Computed properties of SrNiCuSi (P-6m2)

The starting structure is a calculated one from the Open Quantum Materials Database.

r2SCAN: meta-GGA DFT (our DFT code), gave the structure
PBEsol: plane-wave DFT (our DFT code), relaxed for itself

Computing times, on virtual CPUs of a shared Intel Xeon server
Method | k-points | One run
r2SCAN (our DFT code) | 10×10×4 | 2.1 min on 1 CPU
PBEsol (our DFT code) | 10×10×4 | 74 s on 1 CPU
SCAN (VASP) | 10×10×4 | not given
SCAN+rVV10 (VASP) | 10×10×4 | not given
HSE06 (our DFT code) | 8×8×3 | 92 s on 4 CPUs
One run is the wall time to compute the 8-atom cell from scratch, at fixed geometry with those k-points, plus any analysis of its bands, orbitals and charges, which differs between methods.

The properties listed below are for a state with no moment on Ni. The resistivity is only the part that phonons cause in a perfect, ordered crystal, by the Boltzmann equation with harmonic phonons and no thermal expansion. In tests, half of 74 compounds measured 1.1 to 2 times r2SCAN's value, or 1.2 to 2.1 times PBEsol's, in part from their defects. A quarter measured more, carbides often several times as much, and a few about a third less than was computed. The mean over directions is the inverse of the mean conductivity, and is near a polycrystal's value.

The crystal is hexagonal (P-6m2). Its primitive cell in extended XYZ format, in Å:
8
Lattice="4.0668 0 0 -2.0334 3.522 0 0 0 10.541" pbc="T T T"
Si 2.033 1.174 2.726
Si 2.033 1.174 7.815
Ni 0 0 2.937
Ni 0 0 7.604
Cu 0 2.348 2.249
Cu 0 2.348 8.292
Sr 0 0 0
Sr 0 2.348 5.271

Property | Method and value
Formation energy (eV/atom) | r2SCAN gives −0.408, PBEsol gives −0.414
Volume per atom (Å³) | r2SCAN gives 18.87, PBEsol gives 18.49
Resistivity from phonons at 300 K (mean over directions), in μΩ cm | r2SCAN gives 13.2, PBEsol gives 13.1
Bulk modulus (GPa) | PBEsol gives 78

It has no band gap in r2SCAN. It has none in HSE06 either.

At 0 K, r2SCAN finds no imaginary vibration in a supercell of 256 atoms.